Orthorhombic MgHg3Se3Te from first principles

This crystal was modelled from MgZn3Se3Te (Amm2; itself made from ZnSe by substitution) by replacing Zn by Hg.

How was it computed?
VASP relaxed the cell in PBEsol, with PBE PAW potentials (Mg, Se, Te, Hg), a 450 eV cutoff, Gaussian smearing of 0.02 eV. A copy was also relaxed with the hybrid HSE06 (VASP) and the machine-learned potential PET-OMat-S.

Computing times, on virtual CPUs of a shared Intel Xeon server
Method | k-points | One run
PBEsol (VASP) | 6×4×4 | 1.8 min on 1 CPU
r2SCAN-L (VASP) | 6×4×4 | 4.2 min on 2 CPUs
r2SCAN (VASP) | 6×4×4 | 5.4 min on 2 CPUs
HSEsol (VASP) | 4×2×2 | 2.9 min on 6 CPUs
HSE06 (VASP) | 4×2×2 | 2.7 min on 12 CPUs
PET-OMat-S | n/a | under 1 s on 1 CPU
One run is the wall time to compute the 8-atom cell from scratch, at fixed geometry with those k-points, plus any analysis of its bands, orbitals and charges, which differs between methods. Semilocal runs correct the energies, forces and stresses of HSEsol (VASP) and HSE06 (VASP) for a coarse k-mesh, and a single run's time leaves them out.

Spin-orbit coupling is left out of the properties listed below, though the crystal holds Hg and Te. The HSE06 k-mesh is coarse, which can put its gap about 0.1 eV off.

Where are the atoms?
{"space_group": "Amm2 (No. 38)", "abc_angstrom": [4.394, 8.758, 12.361], "angles": [90, 90, 90], "sites": [["Mg", "2b", 0.5, 0, 0.996], ["Hg", "4d", 0, 0.259, 0.2461], ["Hg", "2b", 0.5, 0, 0.5113], ["Se", "4e", 0.5, 0.2424, 0.1227], ["Se", "2a", 0, 0, 0.8797], ["Te", "2a", 0, 0, 0.3755]]}

Mg has 4 Se at 2.63 to 2.64 Å.

What is known of its stability?
At 0 K, PBEsol finds no imaginary vibration at the zone centre, though r2SCAN in the program VASP finds a vibration that is very soft or unstable.

What does the calculation predict?
Property | Method and value
Band gap (eV) | PBEsol gives 0.00, HSE06 gives 0.43
Formation energy (eV/atom) | PBEsol gives −0.410, HSE06 gives −0.547, PET-OMat-S gives −0.420
Volume per atom (Å³) | PBEsol gives 29.73, HSE06 gives 30.13, PET-OMat-S gives 31.35
Bulk modulus (GPa) | PBEsol gives 47, PET-OMat-S gives 39
Harmonic-mean electron mass (m_e) | HSE06 gives 0.049
Harmonic-mean hole mass (m_e) | HSE06 gives 0.11

It has no band gap in PBEsol.